Relaxed structures: Mg3Sb2

One point defect at a time was put into Mg3Sb2: Mg vacancy (6-fold site); Sb vacancy; Cu interstitial. The perfect cell has 30 atoms. Its lattice was held, and the atoms relaxed.

A neutral Mg vacancy (6-fold site) in Mg3Sb2 (P-3m1), 30-atom cell, spin-polarized, relaxed in PBE (VASP):
{"group": "P-31m", "cell": {"a": 7.963, "c": 14.54}, "sites": [["Mg", "1b", 0, 0, 0.5], ["Mg", "2c", "1/3", "2/3", 0], ["Mg", "2d", "1/3", "2/3", 0.5], ["Mg", "6k", 0, 0.3242, 0.1782], ["Mg", "6k", 0, 0.3411, 0.6863], ["Sb", "6k", 0, 0.3279, 0.3873], ["Sb", "6k", 0, 0.3425, 0.8877]]}

A neutral Sb vacancy in Mg3Sb2 (P-3m1), 30-atom cell, spin-polarized, relaxed in PBE (VASP):
{"group": "P31m", "cell": {"a": 7.963, "c": 14.54}, "sites": [["Mg", "1a", 0, 0, 0.1866], ["Mg", "1a", 0, 0, 0.6719], ["Mg", "2b", "1/3", "2/3", 0.1801], ["Mg", "2b", "1/3", "2/3", 0.6872], ["Mg", "3c", 0, 0.2763, 0.8273], ["Mg", "3c", 0, 0.3331, 0.3147], ["Mg", "3c", 0, 0.6458, 0.9998], ["Mg", "3c", 0, 0.6707, 0.5016], ["Sb", "1a", 0, 0, 0.3867], ["Sb", "2b", "1/3", "2/3", 0.3846], ["Sb", "2b", "1/3", "2/3", 0.8836], ["Sb", "3c", 0, 0.3247, 0.1073], ["Sb", "3c", 0, 0.335, 0.6149]]}

A neutral Cu interstitial in Mg3Sb2 (P-3m1), 30-atom cell, relaxed in PBE (VASP):
{"group": "P31m", "cell": {"a": 7.963, "c": 14.54}, "sites": [["Cu", "1a", 0, 0, 0.8456], ["Mg", "1a", 0, 0, 0.0276], ["Mg", "1a", 0, 0, 0.4965], ["Mg", "2b", "1/3", "2/3", 0.4961], ["Mg", "2b", "1/3", "2/3", 0.9996], ["Mg", "3c", 0, 0.3244, 0.6789], ["Mg", "3c", 0, 0.3312, 0.1847], ["Mg", "3c", 0, 0.6536, 0.8067], ["Mg", "3c", 0, 0.6648, 0.3154], ["Sb", "3c", 0, 0.3262, 0.886], ["Sb", "3c", 0, 0.3318, 0.3853], ["Sb", "3c", 0, 0.6611, 0.6069], ["Sb", "3c", 0, 0.6622, 0.1114]]}
